Ag5Ge2 (R-3m)

Ag5Ge2 was derived from Cu5Ge2 (R-3m) by replacing Cu by Ag.

How was it computed?
PBEsol: plane-wave DFT (VASP), gave the structure
MACE-MPA-0: machine-learned potential, relaxed for itself

Computing times, on virtual CPUs of a shared server
Method | k-points | One run
PBEsol (VASP) | 11×11×11 | 2.9 min on 2 CPUs
r2SCAN (VASP) | 11×11×11 | 4.2 min on 16 CPUs
MACE-MPA-0 | n/a | under 1 s on 1 CPU
One run is the wall time to compute the 7-atom cell from scratch, at fixed geometry with those k-points, plus any analysis of its bands, orbitals and charges, which differs between methods.

A machine-learned potential finds that this structure, once disturbed, distorts and gains at least 12 meV per atom. The density of states is a broadened average over interpolated bands, and can be 20% or more from the value at the Fermi level itself.

Where are the atoms?
The crystal is trigonal (R-3m). Its primitive cell in POSCAR format:
Ag5Ge2
1.0
2.2312 3.8645 0
-2.2312 3.8645 0
0 -2.5763 7.2323
Ag Ge
5 2
Direct
0.6144 0.6144 0.8431
0.1299 0.1299 0.3896
0.3856 0.3856 0.1569
0.8701 0.8701 0.6104
0 0 0
0.2505 0.2505 0.7516
0.7495 0.7495 0.2484

What does the calculation predict?
Formation energy (eV/atom): PBEsol gives 0.127, MACE-MPA-0 gives 0.134
Volume per atom (Å³): PBEsol gives 17.82, MACE-MPA-0 gives 18.97
Bulk modulus (GPa): MACE-MPA-0 gives 71
Density of states at E_F (states/eV per atom): PBEsol gives 0.32

It has no band gap in PBEsol.

What is known of its stability?
At 0 K, MACE-MPA-0 finds a vibration that is very soft or unstable. In PBEsol it is unstable against its elements.